Relaxed structures from a DFT study of interstitial Zn in BN (F-43m)

They can include metastable forms and reference structures, such as a clean host or a free molecule. Learned potentials proposed many of the starting structures, and made any amorphous part.

A periodic cell (B64N64Zn, charge +2), relaxed in r2SCAN with forces of up to 0.16 eV/Å left:
129
Lattice="-7.2194 0 7.2194 0 7.2194 7.2194 -7.2194 7.2194 0" pbc="T T T"
B -3.59 3.581 0.031
B -5.432 5.424 0.029
B -0.021 1.771 1.787
B -5.414 3.604 1.811
B -1.827 3.586 1.791
B -3.615 5.408 1.809
B -5.425 7.21 1.803
N -2.713 2.696 2.702
N -4.515 4.507 2.704
N -6.321 6.31 2.704
N -8.131 8.106 2.701
B -5.413 1.802 3.613
B -1.808 1.8 3.606
B -0.079 3.542 3.568
B -7.214 3.603 3.611
B -3.615 3.602 3.607
B -8.998 5.42 3.595
B -5.418 5.407 3.608
B -1.827 5.407 3.605
B -7.223 7.209 3.602
B -3.615 7.206 3.609
B -10.796 7.265 3.63
B -5.437 8.98 3.587
N -4.512 2.703 4.512
N -6.32 4.506 4.509
N -2.711 4.505 4.507
N -8.12 6.319 4.511
N -4.516 6.31 4.507
N -6.323 8.114 4.506
N -9.893 8.152 4.515
N -8.134 9.909 4.503
B -3.603 1.819 5.423
B -8.994 3.58 5.436
B -5.418 3.602 5.41
B -1.812 3.607 5.411
B -7.217 5.408 5.41
B -3.614 5.408 5.411
B -0.043 5.431 5.411
B -5.416 7.206 5.409
B -1.812 7.208 5.417
B -8.985 7.256 5.418
B -7.232 9.006 5.407
B -3.588 8.976 5.438
B -12.62 7.266 5.451
B -5.443 10.68 5.515
B -10.674 5.592 5.593
N -6.323 2.697 6.311
N -8.123 4.504 6.316
N -4.516 4.505 6.312
N -6.321 6.313 6.31
N -2.711 6.308 6.314
N -8.107 8.133 6.321
N -4.514 8.109 6.317
N -9.924 9.935 6.319
N -6.337 9.897 6.337
N -8.123 11.728 6.312
N -9.839 6.377 6.405
N -11.728 8.153 6.351
B -5.421 1.799 7.218
B -7.235 3.586 7.198
B -3.613 3.607 7.213
B -8.997 5.409 7.248
B -5.421 5.407 7.198
B -1.808 5.412 7.217
B -7.211 7.221 7.214
B -3.61 7.209 7.214
B -0.007 7.208 7.215
B -9.022 9.036 7.221
B -5.406 9 7.24
B -1.804 9 7.224
B -7.232 10.837 7.234
B -10.827 7.258 7.262
N -8.132 2.689 8.111
N -9.926 4.505 8.12
N -6.346 4.492 8.087
N -11.732 6.32 8.125
N -8.126 6.319 8.117
N -4.522 6.318 8.105
N -13.544 8.106 8.113
N -9.921 8.133 8.135
N -6.315 8.122 8.119
N -2.713 8.105 8.119
N -11.74 9.909 8.107
N -8.12 9.93 8.122
N -4.51 9.912 8.126
N -9.931 11.728 8.118
N -6.321 11.728 8.124
N -8.126 13.526 8.118
B -5.459 3.54 8.944
B -7.293 5.388 8.951
B -3.616 5.429 8.981
B -9.03 7.22 9.033
B -5.404 7.238 8.999
B -10.838 9.004 9.01
B -7.215 9.029 9.028
B -3.61 9.011 9.029
B -9.01 10.836 9.011
B -7.221 12.631 9.024
B -9.031 14.426 9.021
N -11.81 11.709 9.78
N -8.155 4.493 9.897
N -9.932 6.313 9.922
N -6.386 6.364 9.857
N -11.736 8.113 9.919
N -8.122 8.121 9.927
N -4.514 8.114 9.928
N -13.557 9.897 9.906
N -9.903 9.892 9.902
N -6.316 9.922 9.927
N -8.118 11.727 9.921
N -9.945 13.52 9.934
B -5.815 5.249 10.431
B -7.245 7.238 10.841
B -9.001 8.996 10.839
B -10.719 10.664 10.803
Zn -11.796 12.001 11.641
N -8.137 6.318 11.721
N -9.925 8.109 11.73
N -6.315 8.115 11.73
N -11.727 9.864 11.732
N -8.116 9.91 11.733
N -13.674 11.71 11.656
N -9.851 11.716 11.739
N -11.585 13.741 11.888
B -7.216 9.01 12.636
N -8.126 8.106 13.531
N -9.926 9.909 13.537
N -13.531 13.522 13.52
N -11.721 11.726 13.608

A periodic cell (B64N64Zn, charge +1, net moment 1 μB), relaxed in r2SCAN with forces of up to 0.20 eV/Å left:
129
Lattice="-7.2194 0 7.2194 0 7.2194 7.2194 -7.2194 7.2194 0" pbc="T T T"
B -1.79 1.776 0.018
B -5.423 5.425 0.033
B -3.574 3.552 0.068
B -5.418 3.611 1.807
B -1.795 3.593 1.831
B -7.22 5.416 1.805
B -3.607 5.408 1.822
B -5.418 7.215 1.807
B -7.22 9.011 1.806
N -2.706 2.7 2.712
N -4.516 4.51 2.707
N -6.317 6.314 2.706
N -8.123 8.113 2.71
B -1.812 1.799 3.609
B -7.219 3.611 3.607
B -3.613 3.606 3.609
B -0.019 3.598 3.596
B -8.991 5.423 3.602
B -5.416 5.411 3.61
B -1.81 5.414 3.608
B -7.219 7.214 3.609
B -3.611 7.214 3.611
B -5.427 8.999 3.598
N -4.519 2.708 4.504
N -6.317 4.51 4.508
N -2.71 4.513 4.506
N -8.119 6.316 4.513
N -4.514 6.316 4.51
N -9.939 8.123 4.501
N -6.32 8.117 4.509
N -8.128 9.924 4.507
B -7.226 1.812 5.415
B -3.619 1.805 5.407
B -5.415 3.606 5.412
B -1.814 3.611 5.41
B -7.203 5.408 5.419
B -3.613 5.412 5.412
B -0.022 5.429 5.42
B -9.026 7.229 5.402
B -5.415 7.214 5.414
B -1.806 7.216 5.42
B -7.24 9.009 5.406
B -3.591 8.991 5.434
B -8.956 3.551 5.452
B -5.478 10.724 5.46
B -10.297 5.065 5.954
N -6.313 2.702 6.319
N -8.066 4.491 6.334
N -4.517 4.513 6.314
N -6.316 6.318 6.313
N -2.712 6.316 6.314
N -11.742 8.124 6.304
N -8.131 8.125 6.304
N -4.513 8.118 6.318
N -9.935 9.929 6.308
N -6.345 9.905 6.325
N -8.128 11.735 6.312
N -9.872 6.372 6.37
B -5.418 1.799 7.213
B -7.196 3.595 7.231
B -3.615 3.611 7.211
B -5.417 5.415 7.216
B -1.809 5.418 7.215
B -10.843 7.228 7.219
B -7.229 7.221 7.206
B -3.607 7.217 7.221
B -9.037 9.027 7.207
B -5.415 9.015 7.225
B -7.238 10.838 7.225
B -7.219 14.434 7.22
B -8.989 5.385 7.255
N -8.112 2.694 8.131
N -6.318 4.51 8.123
N -11.729 6.316 8.125
N -8.127 6.317 8.116
N -4.519 6.325 8.114
N -13.535 8.113 8.12
N -9.939 8.124 8.112
N -6.333 8.137 8.097
N -2.705 8.111 8.127
N -11.736 9.922 8.114
N -8.133 9.932 8.109
N -4.512 9.909 8.134
N -9.93 11.735 8.113
N -6.326 11.734 8.121
N -8.123 13.531 8.12
N -9.908 4.49 8.178
B -5.428 3.596 9.006
B -7.255 5.42 8.989
B -3.606 5.426 9.005
B -9.038 7.221 9.015
B -5.43 7.262 8.98
B -10.838 9.008 9.003
B -7.231 9.038 9.013
B -3.612 9.031 9.018
B -9.02 10.838 9.006
B -9.025 14.434 9.028
N -6.413 6.375 9.83
N -8.12 4.51 9.925
N -9.929 6.319 9.926
N -11.733 8.117 9.922
N -8.146 8.137 9.91
N -4.524 8.173 9.871
N -13.535 9.921 9.927
N -9.915 9.901 9.896
N -6.329 9.939 9.914
N -11.744 11.739 9.88
N -8.121 11.733 9.916
N -9.942 13.532 9.933
B -5.583 5.584 10.674
B -7.265 7.262 10.816
B -3.648 7.287 10.781
B -9.018 9.014 10.83
B -5.432 9.047 10.813
B -10.782 10.716 10.762
N -11.942 13.809 11.526
N -8.131 6.327 11.724
N -9.924 8.117 11.73
N -6.373 8.174 11.719
N -11.727 9.894 11.734
N -8.107 9.908 11.732
N -13.581 11.745 11.718
N -9.78 11.652 11.733
Zn -11.556 12.17 11.89
B -5.465 7.287 12.6
N -8.117 8.113 13.538
N -13.53 13.533 13.522
N -9.907 9.883 13.556
N -11.729 11.656 13.677

A periodic cell (B64N64Zn, charge +2), relaxed in r2SCAN with forces of up to 0.25 eV/Å left:
129
Lattice="-7.2194 0 7.2194 0 7.2194 7.2194 -7.2194 7.2194 0" pbc="T T T"
B -1.798 1.796 0.019
B -3.638 3.667 0.044
B -1.791 0.024 1.794
B -3.61 1.82 1.809
B -5.417 3.635 1.812
B -7.201 5.444 1.798
N -2.708 2.719 2.701
N -4.511 4.528 2.703
N -6.305 6.342 2.704
N -8.118 8.137 2.699
B -3.608 0.021 3.602
B -5.403 1.816 3.605
B -1.803 1.819 3.605
B -7.195 3.627 3.583
B -3.608 3.622 3.605
B -5.409 5.43 3.602
B -8.984 5.474 3.578
B -7.225 7.23 3.603
B -5.471 9.015 3.637
N -4.512 2.719 4.503
N -6.319 4.522 4.498
N -2.704 4.523 4.503
N -8.121 6.332 4.5
N -4.502 6.334 4.503
N -9.927 8.134 4.501
N -6.346 8.111 4.512
N -8.122 9.939 4.507
B -3.608 1.818 5.407
B -5.411 3.622 5.401
B -1.803 3.623 5.409
B -8.999 3.651 5.438
B -7.219 5.426 5.396
B -3.605 5.425 5.404
B -10.848 5.453 5.415
B -12.62 7.228 5.422
B -9.031 7.236 5.406
B -5.44 7.209 5.401
B -7.241 9.035 5.419
B -7.169 1.791 5.452
B -1.749 7.157 5.45
B -5.486 10.885 5.462
B -3.922 9.159 5.757
N -6.312 2.715 6.309
N -8.13 4.516 6.3
N -4.514 4.529 6.296
N -9.932 6.329 6.307
N -6.328 6.317 6.301
N -2.7 6.327 6.312
N -11.727 8.134 6.311
N -8.133 8.132 6.311
N -9.928 9.944 6.306
N -6.36 9.949 6.35
N -8.118 11.746 6.313
N -4.564 8.081 6.38
B -5.415 1.817 7.207
B -7.221 3.61 7.212
B -3.611 3.636 7.189
B -12.636 5.446 7.233
B -9.036 5.428 7.211
B -5.422 5.42 7.197
B -1.794 5.441 7.199
B -14.421 7.229 7.232
B -10.83 7.237 7.218
B -7.233 7.224 7.203
B -3.601 7.217 7.229
B -9.028 9.042 7.209
B -7.234 10.852 7.229
B -5.48 9.049 7.273
N -8.124 2.715 8.111
N -9.929 4.524 8.116
N -6.33 4.519 8.098
N -11.726 6.34 8.126
N -8.127 6.317 8.099
N -4.519 6.339 8.097
N -13.524 8.138 8.123
N -9.925 8.145 8.116
N -6.33 8.127 8.119
N -2.71 8.134 8.116
N -8.119 9.945 8.113
N -4.527 9.946 8.129
N -11.757 9.95 8.079
N -9.918 11.789 8.07
N -6.314 11.753 8.124
N -8.111 13.556 8.116
B -8.988 10.894 8.949
B -7.215 1.815 9.022
B -9.025 3.614 9.022
B -5.44 3.617 8.988
B -10.827 5.42 9.015
B -7.227 5.413 9.007
B -3.6 5.487 8.952
B -12.62 7.245 9.03
B -9.03 7.204 8.991
B -5.413 7.233 9.017
B -7.199 9.044 8.999
B -10.855 9.075 8.959
N -10.007 10.119 9.714
N -8.116 4.513 9.914
N -9.914 6.295 9.892
N -6.308 6.314 9.908
N -8.044 8.078 9.857
N -4.512 8.132 9.916
N -13.534 9.94 9.926
N -6.314 9.936 9.918
N -11.792 11.819 9.864
N -8.109 11.755 9.911
N -9.92 13.564 9.902
N -11.7 8.164 9.95
B -10.731 11.183 10.519
B -7.221 3.619 10.827
B -9.01 5.401 10.82
B -5.432 5.447 10.828
B -10.787 7.171 10.797
B -7.155 7.163 10.834
B -8.661 8.71 10.939
Zn -10.214 9.626 11.42
N -8.076 6.282 11.732
N -9.741 7.921 11.651
N -6.3 8.117 11.73
N -8.071 9.894 11.728
N -13.537 11.749 11.729
N -9.925 11.792 11.683
N -11.732 13.551 11.722
N -11.929 9.879 11.891
B -14.423 12.631 12.64
N -8.108 8.125 13.543
N -11.741 11.76 13.541
N -13.526 13.55 13.539
N -9.968 9.945 13.579

A periodic cell (B64N64Zn, charge +2), relaxed in r2SCAN with forces of up to 0.17 eV/Å left:
129
Lattice="-7.2194 0 7.2194 0 7.2194 7.2194 -7.2194 7.2194 0" pbc="T T T"
B -7.642 5.809 1.939
Zn -6.373 4.632 2.401
N -2.726 2.702 2.682
N -4.45 4.497 2.693
N -6.429 6.476 2.688
N -8.172 8.154 2.694
B -1.838 1.824 3.601
B -3.595 3.582 3.609
B -7.282 7.299 3.648
B -5.305 5.416 3.764
N -4.529 2.701 4.496
N -6.328 4.505 4.541
N -2.718 4.505 4.495
N -8.161 6.333 4.508
N -4.503 6.337 4.516
N -9.954 8.128 4.497
N -6.342 8.132 4.497
N -8.145 9.928 4.489
B -3.627 1.798 5.408
B -5.411 3.581 5.432
B -1.818 3.605 5.396
B -7.258 5.434 5.426
B -3.599 5.403 5.413
B -9.063 7.234 5.417
B -5.442 7.23 5.403
B -7.243 9.022 5.386
N -6.336 2.702 6.295
N -8.144 4.514 6.292
N -4.525 4.508 6.296
N -9.954 6.318 6.3
N -6.339 6.319 6.293
N -2.724 6.311 6.285
N -11.755 8.118 6.299
N -8.147 8.127 6.298
N -4.526 8.104 6.272
N -9.947 9.927 6.298
N -6.331 9.887 6.25
N -8.136 11.727 6.292
B -5.432 8.977 7.149
B -7.223 10.787 7.141
B -5.431 1.808 7.196
B -7.237 3.613 7.201
B -3.632 3.604 7.2
B -9.045 5.419 7.198
B -5.436 5.412 7.199
B -1.845 5.401 7.169
B -10.854 7.219 7.201
B -7.247 7.218 7.196
B -3.634 7.207 7.185
B -9.051 9.023 7.199
N -6.184 11.565 7.882
N -4.442 9.831 8.027
N -8.209 13.6 8.04
N -8.144 2.711 8.091
N -9.942 4.507 8.086
N -6.336 4.514 8.095
N -11.769 6.302 8.106
N -8.143 6.316 8.094
N -4.534 6.316 8.092
N -13.565 8.137 8.084
N -9.95 8.12 8.1
N -6.335 8.113 8.086
N -2.73 8.123 8.083
N -11.753 9.926 8.097
N -8.135 9.935 8.1
N -9.957 11.738 8.088
B -5.29 10.634 8.812
B -7.246 1.824 8.998
B -9.04 3.611 8.999
B -5.438 3.609 8.999
B -10.819 5.425 8.988
B -7.241 5.413 8.999
B -3.647 5.417 9
B -9.044 7.215 8.995
B -5.436 7.212 8.999
B -12.662 7.262 8.976
B -1.895 7.291 9.017
B -10.852 9.023 8.995
B -7.254 8.993 8.982
B -3.599 8.992 8.997
B -9.081 10.829 8.975
N -8.143 4.511 9.898
N -9.941 6.317 9.899
N -6.336 6.315 9.898
N -11.755 8.118 9.897
N -8.143 8.114 9.894
N -4.527 8.118 9.9
N -13.56 9.926 9.9
N -9.946 9.927 9.894
N -6.322 9.858 9.892
N -11.754 11.731 9.898
N -8.27 11.8 9.918
N -9.973 13.561 9.911
B -7.241 3.611 10.805
B -9.035 5.411 10.805
B -5.436 5.414 10.805
B -10.832 7.229 10.791
B -7.237 7.21 10.801
B -3.648 7.229 10.822
B -12.655 9.029 10.8
B -9.052 9.009 10.787
B -5.413 8.992 10.823
B -10.854 10.829 10.797
B -7.271 10.734 10.927
B -9.12 12.671 10.867
N -8.138 6.314 11.702
N -9.941 8.119 11.692
N -6.333 8.113 11.709
N -11.744 9.92 11.69
N -8.157 9.906 11.723
N -13.554 11.727 11.702
N -9.957 11.734 11.715
N -11.755 13.537 11.709
B -7.236 5.408 12.604
B -9.038 7.213 12.596
B -5.433 7.212 12.615
B -10.844 9.018 12.59
B -7.228 9.002 12.622
B -12.645 10.817 12.586
B -9.052 10.836 12.619
B -10.849 12.635 12.607
N -8.137 8.12 13.499
N -9.929 9.918 13.489
N -11.714 11.721 13.47
N -13.556 13.527 13.51
B -7.226 7.243 14.387
B -9.033 9.027 14.404
B -10.807 10.821 14.37
B -12.617 12.608 14.36

A periodic cell (B64N64Zn, charge +1, net moment 1 μB), relaxed in r2SCAN with forces of up to 0.24 eV/Å left:
129
Lattice="-7.2194 0 7.2194 0 7.2194 7.2194 -7.2194 7.2194 0" pbc="T T T"
B -1.829 3.627 1.798
N -8.323 8.338 2.498
N -6.163 6.267 2.636
N -2.765 2.752 2.703
N -4.507 4.478 2.696
B -1.873 1.862 3.564
B -3.625 3.605 3.61
B -0.011 3.615 3.607
B -5.421 5.221 3.57
B -1.81 5.418 3.612
Zn -7.571 7.254 3.585
B -5.803 6.841 3.988
N -4.525 2.708 4.515
N -6.332 4.469 4.519
N -2.725 4.517 4.512
N -4.474 6.353 4.479
N -9.945 8.123 4.508
N -8.135 9.923 4.5
N -6.162 8.195 4.571
N -8.308 6.135 4.702
B -3.624 1.804 5.414
B -5.425 3.586 5.431
B -1.815 3.613 5.42
B -3.603 5.396 5.441
B -0.012 5.421 5.416
B -1.813 7.226 5.416
B -7.249 9.039 5.438
B -5.433 10.84 5.415
B -7.263 5.381 5.455
B -9.091 7.179 5.465
B -5.422 7.273 5.612
N -6.329 2.707 6.322
N -8.136 4.489 6.346
N -4.527 4.522 6.316
N -2.724 6.323 6.317
N -11.745 8.128 6.316
N -8.136 8.112 6.315
N -9.939 9.933 6.313
N -6.339 9.932 6.318
N -8.136 11.739 6.318
N -9.981 6.317 6.356
N -6.332 6.317 6.361
N -4.505 8.141 6.357
B -5.424 1.813 7.216
B -7.239 3.618 7.22
B -3.617 3.618 7.223
B -9.048 5.413 7.232
B -1.816 5.419 7.226
B -10.844 7.227 7.221
B -7.245 7.223 7.245
B -3.625 7.226 7.231
B -0.015 7.23 7.22
B -9.037 9.033 7.217
B -5.439 9.044 7.242
B -1.828 9.039 7.21
B -7.24 10.836 7.222
B -3.634 10.837 7.219
B -5.431 12.642 7.214
B -5.425 5.41 7.251
N -8.14 2.753 8.083
N -9.95 4.518 8.121
N -6.328 4.514 8.128
N -11.726 6.326 8.102
N -8.138 6.32 8.126
N -4.524 6.321 8.128
N -13.549 8.133 8.118
N -9.928 8.133 8.115
N -6.335 8.129 8.128
N -2.766 8.133 8.084
N -11.738 9.94 8.115
N -8.134 9.933 8.121
N -4.54 9.934 8.118
N -9.937 11.743 8.125
N -6.337 11.738 8.122
N -8.135 13.553 8.132
B -7.264 1.861 8.976
B -5.422 3.622 9.024
B -10.833 5.421 9.014
B -7.233 5.417 9.03
B -3.624 5.423 9.035
B -12.587 7.242 8.959
B -9.03 7.225 9.019
B -5.432 7.222 9.033
B -1.875 7.272 8.974
B -7.235 9.029 9.029
B -3.644 9.036 9.021
B -10.814 9.053 9.003
B -9.035 10.839 9.025
B -5.438 10.814 9.011
B -7.245 12.621 9.021
N -8.138 4.515 9.927
N -9.929 6.321 9.918
N -6.333 6.321 9.928
N -8.134 8.127 9.924
N -4.532 8.126 9.925
N -11.705 8.155 9.902
N -13.548 9.934 9.921
N -9.93 9.941 9.921
N -6.333 9.927 9.927
N -11.745 11.739 9.929
N -8.135 11.741 9.944
N -9.945 13.547 9.934
B -5.43 5.422 10.833
B -7.232 7.224 10.831
B -3.63 7.224 10.834
B -10.77 7.26 10.797
B -9.028 9.038 10.826
B -5.429 9.022 10.833
B -12.586 9.097 10.817
B -10.843 10.836 10.832
B -7.246 10.808 10.834
B -9.09 12.592 10.878
N -8.136 6.322 11.732
N -9.928 8.139 11.729
N -6.334 8.128 11.732
N -8.141 9.928 11.735
N -11.726 9.953 11.729
N -13.553 11.735 11.731
N -9.982 11.702 11.739
N -11.751 13.541 11.735
B -5.431 7.226 12.635
B -10.832 9.043 12.635
B -7.233 9.027 12.638
B -9.048 10.826 12.643
B -10.863 12.633 12.646
N -8.14 8.128 13.536
N -9.948 9.934 13.536
N -11.761 11.733 13.54
N -13.553 13.544 13.539

A periodic cell (B64N64Zn, charge +2), relaxed in r2SCAN with forces of up to 0.16 eV/Å left:
129
Lattice="-7.2194 0 7.2194 0 7.2194 7.2194 -7.2194 7.2194 0" pbc="T T T"
B -1.83 3.619 1.804
B -3.616 5.404 1.797
N -8.306 8.308 2.53
N -6.155 6.251 2.644
N -2.762 2.742 2.706
N -4.505 4.48 2.704
B -1.873 1.847 3.574
B -3.627 3.597 3.613
B -0.026 3.627 3.618
B -5.406 5.26 3.583
B -1.804 5.408 3.621
Zn -7.483 7.224 3.609
B -5.472 7.224 3.613
N -4.529 2.708 4.517
N -6.335 4.503 4.513
N -2.728 4.516 4.518
N -4.544 6.347 4.488
N -9.947 8.119 4.511
N -8.14 9.923 4.507
N -6.158 8.192 4.584
N -8.302 6.141 4.696
B -3.626 1.802 5.413
B -5.428 3.596 5.423
B -1.82 3.608 5.426
B -0.019 5.418 5.42
B -1.805 7.216 5.429
B -3.617 9.039 5.432
B -5.44 10.852 5.429
B -7.275 5.378 5.46
B -3.583 5.371 5.465
B -9.09 7.181 5.459
B -7.27 9.06 5.453
B -5.407 7.255 5.576
N -6.33 2.71 6.319
N -4.526 4.517 6.319
N -6.335 6.322 6.332
N -2.728 6.317 6.319
N -11.748 8.126 6.317
N -8.141 8.117 6.316
N -9.942 9.928 6.32
N -6.341 9.932 6.322
N -8.141 11.732 6.323
N -8.139 4.482 6.352
N -9.98 6.315 6.352
N -4.506 8.131 6.356
B -5.428 1.811 7.206
B -7.241 3.612 7.225
B -3.617 3.612 7.226
B -9.05 5.41 7.231
B -5.428 5.414 7.241
B -1.819 5.413 7.229
B -10.846 7.22 7.209
B -7.245 7.224 7.237
B -3.627 7.224 7.24
B -0.026 7.22 7.21
B -9.041 9.033 7.222
B -5.44 9.036 7.245
B -1.83 9.033 7.218
B -7.244 10.832 7.226
B -3.635 10.832 7.224
B -5.439 12.629 7.204
N -8.138 2.74 8.095
N -9.95 4.515 8.126
N -6.33 4.516 8.126
N -11.726 6.313 8.09
N -8.141 6.32 8.125
N -4.53 6.318 8.128
N -13.555 8.123 8.11
N -9.948 8.126 8.128
N -6.339 8.125 8.127
N -2.762 8.13 8.094
N -11.747 9.926 8.128
N -8.141 9.931 8.125
N -4.543 9.934 8.121
N -9.941 11.736 8.127
N -6.34 11.733 8.124
N -8.139 13.548 8.132
B -12.626 7.191 8.87
B -7.275 1.847 8.991
B -5.428 3.631 9.026
B -7.234 5.419 9.031
B -3.626 5.424 9.035
B -9.024 7.226 9.021
B -5.434 7.223 9.035
B -1.873 7.265 8.99
B -7.237 9.027 9.03
B -3.647 9.032 9.025
B -10.803 9.072 8.985
B -9.04 10.835 9.025
B -5.439 10.812 9.021
B -7.268 12.604 8.998
N -8.141 4.515 9.93
N -9.929 6.314 9.925
N -6.336 6.319 9.93
N -8.138 8.126 9.929
N -4.535 8.125 9.929
N -13.555 9.944 9.932
N -9.948 9.926 9.929
N -6.339 9.927 9.93
N -11.748 11.738 9.929
N -8.14 11.74 9.938
N -9.947 13.544 9.935
N -11.765 8.096 9.958
B -5.433 5.423 10.834
B -10.708 7.221 10.835
B -7.231 7.223 10.833
B -3.633 7.222 10.835
B -9.024 9.035 10.83
B -5.433 9.021 10.835
B -10.846 10.847 10.836
B -7.245 10.819 10.833
B -12.629 9.186 10.866
B -9.091 12.597 10.876
N -8.137 6.319 11.735
N -9.927 8.129 11.74
N -6.336 8.124 11.735
N -8.141 9.93 11.735
N -11.727 9.965 11.741
N -13.558 11.738 11.736
N -9.98 11.703 11.739
N -11.754 13.537 11.737
B -5.433 7.223 12.633
B -7.234 9.025 12.637
B -9.05 10.825 12.646
B -10.865 12.631 12.645
N -8.142 8.125 13.539
N -9.95 9.928 13.539
N -11.763 11.731 13.543
N -13.558 13.538 13.536

A periodic cell (B64N64Zn, charge -2), relaxed in r2SCAN with forces of up to 0.24 eV/Å left:
129
Lattice="-7.2194 0 7.2194 0 7.2194 7.2194 -7.2194 7.2194 0" pbc="T T T"
B -1.788 1.814 0.047
B -3.588 3.62 0.042
B -5.405 5.428 0.05
B -7.213 7.233 0.045
B -1.819 0.02 1.838
B -1.777 3.607 1.838
B -7.223 9.035 1.834
B -3.586 1.821 1.851
B -5.361 3.635 1.853
B -5.424 7.216 1.861
N -4.299 4.439 2.614
N -2.653 2.696 2.736
N -6.503 6.393 2.685
N -8.177 8.152 2.721
B -3.537 3.599 3.645
B -9.056 5.427 3.648
B -10.833 7.238 3.646
B -7.33 7.308 3.622
B -9.025 9.043 3.642
B -5.435 9.035 3.623
B -7.199 10.834 3.639
B -5.399 1.832 3.659
B -6.049 5.496 3.68
B -4.651 5.152 3.877
N -6.448 8.24 4.406
N -4.472 2.7 4.509
N -4.013 6.285 4.497
N -8.11 9.942 4.548
N -6.598 4.499 4.583
N -2.559 4.483 4.562
N -8.186 6.348 4.562
N -9.935 8.142 4.55
B -5.109 4.032 5.031
Zn -5.362 7.13 5.356
B -7.219 9.038 5.422
B -7.193 1.836 5.489
B -3.624 1.83 5.451
B -9.035 3.607 5.465
B -10.831 5.426 5.458
B -7.345 5.383 5.533
B -3.414 5.436 5.489
B -12.626 7.242 5.456
B -9.049 7.244 5.459
B -3.575 9.042 5.478
B -8.968 10.824 5.451
B -5.401 10.828 5.452
B -7.198 12.643 5.458
N -4.453 4.571 6.34
N -8.116 8.127 6.347
N -9.914 9.938 6.348
N -6.295 9.927 6.349
N -6.377 2.659 6.414
N -8.185 4.488 6.384
N -9.937 6.33 6.363
N -2.617 6.345 6.404
N -11.734 8.138 6.355
N -8.083 11.733 6.371
N -6.45 6.178 6.456
N -4.377 8.236 6.463
B -5.45 1.837 7.238
B -7.201 3.575 7.246
B -3.623 3.623 7.233
B -5.427 5.39 7.247
B -9.018 9.033 7.247
B -9.021 5.411 7.262
B -10.836 7.24 7.261
B -7.218 7.194 7.259
B -3.572 7.256 7.275
B -5.362 9.038 7.265
B -7.192 10.83 7.263
B -8.999 12.648 7.268
N -9.887 4.523 8.133
N -4.508 6.329 8.148
N -6.297 8.128 8.148
N -11.729 9.933 8.148
N -9.928 11.738 8.146
N -8.134 13.542 8.15
N -8.122 2.711 8.171
N -6.3 4.492 8.166
N -11.725 6.322 8.171
N -8.116 6.327 8.163
N -13.532 8.113 8.179
N -9.914 8.133 8.151
N -2.685 8.134 8.18
N -8.112 9.935 8.154
N -4.496 9.952 8.172
N -6.306 11.75 8.175
B -10.751 5.42 9.019
B -7.194 5.414 9.048
B -8.979 7.23 9.041
B -5.398 7.231 9.05
B -12.632 10.832 9.046
B -9.048 10.829 9.045
B -10.835 12.643 9.047
B -7.288 12.642 9.027
B -10.836 9.025 9.05
B -7.192 9.041 9.055
N -8.083 4.516 9.95
N -9.828 6.338 9.905
N -13.523 9.948 9.936
N -8.175 11.728 9.94
N -6.298 6.327 9.957
N -11.72 8.108 9.968
N -8.09 8.145 9.954
N -4.506 8.137 9.959
N -9.933 9.926 9.955
N -6.305 9.962 9.975
N -11.726 11.737 9.957
N -9.94 13.548 9.957
B -10.674 7.247 10.839
B -8.956 5.416 10.859
B -7.192 7.242 10.866
B -9.005 9.038 10.873
B -10.834 10.828 10.864
B -7.309 10.805 10.876
B -12.623 12.642 10.861
N -8.083 6.336 11.768
N -6.302 8.139 11.771
N -9.861 8.166 11.766
N -11.728 9.925 11.767
N -8.147 9.915 11.77
N -13.519 11.739 11.768
N -9.94 11.736 11.768
N -11.728 13.547 11.768
B -8.982 7.242 12.687
N -8.11 8.126 13.582
N -9.906 9.947 13.576
N -11.726 11.74 13.579
N -13.523 13.548 13.578
